Relaxed structures from a DFT study of ZnO (P63mc) with Al on 2.78% of the Zn sites (1.2×10²¹ cm⁻³); periodic array of neutral dopants, at the undoped r2SCAN lattice

They can include metastable forms, forms that only their symmetry keeps from distorting, and reference structures, such as a clean host or a free molecule. Many lattices were held, and may come from another functional.

A doped cell (1 Al, 36 O and 35 Zn atoms), relaxed in r2SCAN on the undoped crystal's lattice:
72
Lattice="9.7064 0 0 4.8532 8.406 0 0 0 10.4233" pbc="T T T"
Zn 9.718 1.869 0
Zn 4.848 4.658 0.003
Zn 8.089 4.67 0.019
Zn 9.699 7.481 0.001
Al 12.941 7.472 0.005
O 12.941 7.472 1.796
O 3.235 1.869 1.97
O 6.475 1.862 1.966
O 9.703 1.862 1.968
O 4.85 4.676 1.97
O 8.088 4.671 1.989
O 11.327 4.676 1.966
O 6.462 7.472 1.966
O 9.711 7.472 1.969
Zn 1.621 0.936 2.611
Zn 4.85 0.938 2.611
Zn 8.088 0.94 2.601
Zn 3.234 3.733 2.612
Zn 6.468 3.733 2.611
Zn 9.709 3.735 2.61
Zn 4.856 6.537 2.6
Zn 8.085 6.542 2.612
Zn 11.315 6.534 2.601
O 1.613 0.93 4.587
O 4.859 0.931 4.587
O 8.089 0.92 4.565
O 3.234 3.742 4.588
O 6.467 3.732 4.588
O 9.712 3.734 4.588
O 4.842 6.546 4.564
O 8.088 6.544 4.589
O 11.337 6.545 4.564
Zn 3.236 1.868 5.199
Zn 6.476 1.865 5.216
Zn 9.703 1.866 5.211
Zn 4.853 4.675 5.21
Zn 8.089 4.67 5.201
Zn 11.324 4.676 5.216
Zn 6.466 7.47 5.216
Zn 9.711 7.47 5.212
Zn 12.942 7.472 5.228
O 3.237 1.867 7.181
O 6.484 1.862 7.206
O 9.696 1.863 7.203
O 4.855 4.683 7.202
O 8.089 4.67 7.183
O 11.323 4.683 7.206
O 6.46 7.464 7.206
O 9.717 7.464 7.203
O 12.942 7.472 7.207
Zn 1.623 0.937 7.803
Zn 4.85 0.936 7.804
Zn 8.091 0.931 7.816
Zn 3.237 3.73 7.803
Zn 6.475 3.739 7.805
Zn 9.701 3.739 7.804
Zn 4.851 6.538 7.818
Zn 8.089 6.532 7.804
Zn 11.327 6.54 7.818
O 1.612 0.93 9.785
O 4.86 0.93 9.786
O 3.236 3.743 9.785
O 6.472 3.737 9.794
O 9.705 3.735 9.794
O 8.089 6.537 9.794
O 8.09 0.764 9.858
O 4.705 6.622 9.859
O 11.47 6.623 9.859
Zn 3.236 1.868 10.415
Zn 6.462 1.87 10.42
Zn 11.328 4.659 10.42
Zn 6.478 7.48 10.42
